Relaxed structures: Mg2ZnO3

Hydrostatic pressure was applied to Mg2ZnO3. The atoms and the lattice relaxed at each pressure.

Mg2ZnO3 (I4/mmm), relaxed in r2SCAN (VASP):
{"group": "I4/mmm", "cell": {"a": 2.989, "c": 12.659}, "sites": [["Mg", "4e", 0, 0, 0.3342], ["O", "2b", 0, 0, 0.5], ["O", "4e", 0, 0, 0.1684], ["Zn", "2a", 0, 0, 0]]}

Mg2ZnO3 (I4/mmm), relaxed in SCAN+rVV10 (VASP):
{"group": "I4/mmm", "cell": {"a": 2.978, "c": 12.613}, "sites": [["Mg", "4e", 0, 0, 0.3342], ["O", "2b", 0, 0, 0.5], ["O", "4e", 0, 0, 0.1684], ["Zn", "2a", 0, 0, 0]]}

Mg2ZnO3 (I4/mmm), at 4 GPa, relaxed in r2SCAN (VASP):
{"group": "I4/mmm", "cell": {"a": 2.968, "c": 12.571}, "sites": [["Mg", "4e", 0, 0, 0.3341], ["O", "2b", 0, 0, 0.5], ["O", "4e", 0, 0, 0.1685], ["Zn", "2a", 0, 0, 0]]}

Mg2ZnO3 (I4/mmm), at 4 GPa, relaxed in PBEsol (VASP):
{"group": "I4/mmm", "cell": {"a": 2.973, "c": 12.584}, "sites": [["Mg", "4e", 0, 0, 0.3344], ["O", "2b", 0, 0, 0.5], ["O", "4e", 0, 0, 0.1683], ["Zn", "2a", 0, 0, 0]]}

Mg2ZnO3 (I4/mmm), at 4 GPa, relaxed in SCAN+rVV10 (VASP):
{"group": "I4/mmm", "cell": {"a": 2.958, "c": 12.525}, "sites": [["Mg", "4e", 0, 0, 0.3342], ["O", "2b", 0, 0, 0.5], ["O", "4e", 0, 0, 0.1685], ["Zn", "2a", 0, 0, 0]]}

Mg2ZnO3 (I4/mmm), at 8 GPa, relaxed in r2SCAN (VASP):
{"group": "I4/mmm", "cell": {"a": 2.948, "c": 12.49}, "sites": [["Mg", "4e", 0, 0, 0.3341], ["O", "2b", 0, 0, 0.5], ["O", "4e", 0, 0, 0.1686], ["Zn", "2a", 0, 0, 0]]}

Mg2ZnO3 (I4/mmm), at 8 GPa, relaxed in PBEsol (VASP):
{"group": "I4/mmm", "cell": {"a": 2.953, "c": 12.498}, "sites": [["Mg", "4e", 0, 0, 0.3344], ["O", "2b", 0, 0, 0.5], ["O", "4e", 0, 0, 0.1684], ["Zn", "2a", 0, 0, 0]]}

Mg2ZnO3 (I4/mmm), at 8 GPa, relaxed in SCAN+rVV10 (VASP):
{"group": "I4/mmm", "cell": {"a": 2.938, "c": 12.449}, "sites": [["Mg", "4e", 0, 0, 0.3341], ["O", "2b", 0, 0, 0.5], ["O", "4e", 0, 0, 0.1686], ["Zn", "2a", 0, 0, 0]]}

Mg2ZnO3 (I4/mmm), at 16 GPa, relaxed in r2SCAN (VASP):
{"group": "I4/mmm", "cell": {"a": 2.914, "c": 12.345}, "sites": [["Mg", "4e", 0, 0, 0.3341], ["O", "2b", 0, 0, 0.5], ["O", "4e", 0, 0, 0.1687], ["Zn", "2a", 0, 0, 0]]}

Mg2ZnO3 (I4/mmm), at 16 GPa, relaxed in PBEsol (VASP):
{"group": "I4/mmm", "cell": {"a": 2.917, "c": 12.35}, "sites": [["Mg", "4e", 0, 0, 0.3343], ["O", "2b", 0, 0, 0.5], ["O", "4e", 0, 0, 0.1686], ["Zn", "2a", 0, 0, 0]]}

Mg2ZnO3 (I4/mmm), at 16 GPa, relaxed in SCAN+rVV10 (VASP):
{"group": "I4/mmm", "cell": {"a": 2.905, "c": 12.306}, "sites": [["Mg", "4e", 0, 0, 0.3341], ["O", "2b", 0, 0, 0.5], ["O", "4e", 0, 0, 0.1688], ["Zn", "2a", 0, 0, 0]]}
